Relaxed structures: InSbSeTe2

Sheets with different numbers of (0001) layers were taken from layered InSbSeTe2, stacked as in the bulk. Indices refer to the conventional cell of the ordered crystal (R3m). Each sheet stands free in vacuum, and its atoms and in-plane lattice relaxed.

InSbSeTe2 (R3m), relaxed in PBE+D3(BJ) (VASP):
{"group": "R3m", "cell": {"a": 4.205, "c": 57.19}, "sites": [["In", "3a", 0, 0, 0.3005], ["In", "3a", 0, 0, 0.8013], ["Sb", "3a", 0, 0, 0.2032], ["Sb", "3a", 0, 0, 0.6949], ["Se", "3a", 0, 0, 0.8952], ["Se", "3a", 0, 0, 0.997], ["Te", "3a", 0, 0, 0.1076], ["Te", "3a", 0, 0, 0.3917], ["Te", "3a", 0, 0, 0.5016], ["Te", "3a", 0, 0, 0.607]]}

A sheet of InSbSeTe2 (R3m), 2 layers, relaxed in PBE+D3(BJ) (VASP):
10
Lattice="4.1954 0 0 -2.0977 3.6338 0 0 0 29.268" pbc="T T F"
Te 0 0.004 6.467
In 2.098 1.216 7.994
Te 0 2.425 9.964
Sb 0 0.003 11.948
Se 2.098 1.214 13.41
Te 0 2.421 16.038
In 2.098 3.632 17.56
Se 2.098 1.206 19.308
Sb 0 2.418 21.072
Te 2.098 3.629 22.804

A sheet of InSbSeTe2 (R3m), 3 layers, relaxed in PBE+D3(BJ) (VASP):
15
Lattice="4.2009 0 0 -2.1005 3.6384 0 0 0 38.9959" pbc="T T F"
Te 0 0.004 6.476
In 2.1 1.216 8
Te 0 2.428 9.968
Sb 0 0.003 11.949
Se 2.1 1.215 13.408
Te 0 2.427 16.021
In 0 0.001 17.541
Se 2.1 1.213 19.275
Sb 0 2.426 21.04
Te 0 0 22.769
Te 2.1 1.211 25.586
In 0 2.424 27.126
Te 2.1 3.634 29.077
Sb 2.1 1.209 31.08
Se 0 2.42 32.519
